Tetragonal La2RhSe from first principles

La2RhSe was modelled from La2PtSe (P4/mmm) by replacing Pt by Rh.

Method
Our DFT code relaxed the cell in r2SCAN, with our DFT code's soft PAW datasets, plane waves to 500 eV, Gaussian smearing of 0.1 eV. A copy was also relaxed with the hybrid HSE06 (our DFT code) and PBEsol (our DFT code).

Computing times, on virtual CPUs of a shared AMD EPYC server
Method | k-points | One run
r2SCAN (our DFT code) | 9×9×6 | 29 s on 1 CPU
PBEsol (our DFT code) | 9×9×6 | 23 s on 1 CPU
r2SCAN+SOC (our DFT code) | 9×9×6 | 57 s on 1 CPU
mBEEF (VASP) | 9×9×6 | not given
HSE06 (our DFT code) | 7×7×5 | 46 s on 2 CPUs
PBEsol+DMFT (w2dynamics) | 10×10×8 | not given
One run is the wall time to compute the 4-atom cell from scratch, at fixed geometry with those k-points, plus any analysis of its bands, orbitals and charges, which differs between methods. DMFT's k-points and times are for primitive cells, which can have fewer atoms, and one run covers its bands and all the iterations of its loop.

A machine-learned potential finds that this structure, once disturbed, distorts and gains at least 5 meV per atom. HSE06 tends to make a metal's bands too wide and its moments too large, so a GGA is often nearer to measurement. The density of states is a broadened average over interpolated bands, and can be 20% or more from the value at the Fermi level itself.

Structure
data_La2RhSe
_symmetry_space_group_name_H-M 'P4/mmm'
_symmetry_Int_Tables_number 123
_cell_length_a 4.272
_cell_length_b 4.272
_cell_length_c 6.012
_cell_angle_alpha 90
_cell_angle_beta 90
_cell_angle_gamma 90
loop_
_atom_site_label
_atom_site_fract_x
_atom_site_fract_y
_atom_site_fract_z
Se1 0.5 0.5 0
La1 0 0 0
La2 0.5 0.5 0.5
Rh1 0 0 0.5

Properties
Formation energy (eV/atom): r2SCAN gives −1.436, HSE06 gives −1.453, PBEsol gives −1.222
Volume per atom (Å³): r2SCAN gives 27.43, HSE06 gives 27.22, PBEsol gives 26.25
Bulk modulus (GPa): HSE06 gives 71, PBEsol gives 74
Density of states at E_F (states/eV per atom): r2SCAN gives 0.75, HSE06 gives 0.55, PBEsol gives 0.79
Shear modulus (GPa): PBEsol gives 27
Debye temperature from elasticity (K): PBEsol gives 217

It has no band gap in r2SCAN, and the states at the Fermi level are mainly La d. It has none in HSE06 either. r2SCAN in the program GPAW has no result, as it didn't converge within the allowed steps. WC in the program GPAW has no result, as it didn't converge within the allowed steps. Dynamical mean-field theory (PBEsol+DMFT in w2dynamics; U = 4.5 eV and J = 0.67 eV on Rh d; a static U of 3 eV on Se p; no 4f states) describes the paramagnet at 600 K. Such results depend on U and J, and some true Mott insulators stay metals. The paramagnet is a Fermi liquid. It has a mass enhancement of 1.0 and no large unscreened d moment.

Stability
At 0 K, HSE06 finds it unstable, with imaginary vibration at the zone centre (down to 58i cm⁻¹).